Relaxed structures: W2Mo2SSe7

In W2Mo2SSe7, every Mo atom was replaced by Sn, Ta or Re. Each began in the structure of W2Mo2SSe7, and the atoms and the lattice relaxed within its symmetry.

W2Ta2SSe7 (P3m1), relaxed in PBE+D3(BJ) (VASP):
{"group": "P3m1", "cell": {"a": 3.338, "c": 25.254}, "sites": [["S", "1a", 0, 0, 0.9411], ["Se", "1a", 0, 0, 0.3077], ["Se", "1a", 0, 0, 0.4395], ["Se", "1a", 0, 0, 0.8119], ["Se", "1b", "1/3", "2/3", 0.0569], ["Se", "1b", "1/3", "2/3", 0.1887], ["Se", "1b", "1/3", "2/3", 0.5579], ["Se", "1b", "1/3", "2/3", 0.6935], ["Ta", "1a", 0, 0, 0.6258], ["Ta", "1b", "1/3", "2/3", 0.8805], ["W", "1a", 0, 0, 0.1229], ["W", "1b", "1/3", "2/3", 0.3735]]}
